RuPtAl (Cmcm)

RuPtAl was derived from RuCoAl (Cmcm; itself made from RuAl2 by substitution) by replacing Co by Pt.

Method
We optimised the atoms and lattice with plane-wave PBEsol in VASP, keeping the symmetry. For comparison we relaxed it with the machine-learned potential MACE-MPA-0.

Computing times, on virtual CPUs of a shared Intel Xeon server
Method | k-points | One run
PBEsol (VASP) | 9×9×8 | 3.1 min on 1 CPU
r2SCAN+rVV10 (VASP) | 9×9×8 | 9.8 min on 2 CPUs
MACE-MPA-0 | n/a | under 1 s on 1 CPU
One run is the wall time to compute the 6-atom cell from scratch, at fixed geometry with those k-points, plus any analysis of its bands, orbitals and charges, which differs between methods.

The cell's proportions changed by 58% as it relaxed. The density of states is a broadened average over interpolated bands, and can be 20% or more from the value at the Fermi level itself.

Structure
The crystal is orthorhombic (Cmcm). Its primitive cell in JSON:
{"lattice_angstrom": [[1.837, -5.9053, 0.0], [1.837, 5.9053, 0.0], [0.0, 0.0, 3.8814]], "species": ["Al", "Al", "Pt", "Pt", "Ru", "Ru"], "fractional": [[0.4119, 0.5881, 0.75], [0.5881, 0.4119, 0.25], [0.0845, 0.9155, 0.75], [0.9155, 0.0845, 0.25], [0.7553, 0.2447, 0.75], [0.2447, 0.7553, 0.25]]}

Stability
At 0 K, MACE-MPA-0 finds a vibration that is very soft or unstable.

Properties
Formation energy (eV/atom): PBEsol gives −0.455, MACE-MPA-0 gives −0.483
Volume per atom (Å³): PBEsol gives 14.04, MACE-MPA-0 gives 14.34
Bulk modulus (GPa): MACE-MPA-0 gives 226
Density of states at E_F (states/eV per atom): PBEsol gives 0.86

It has no band gap in PBEsol, and the states at the Fermi level are mainly Ru d.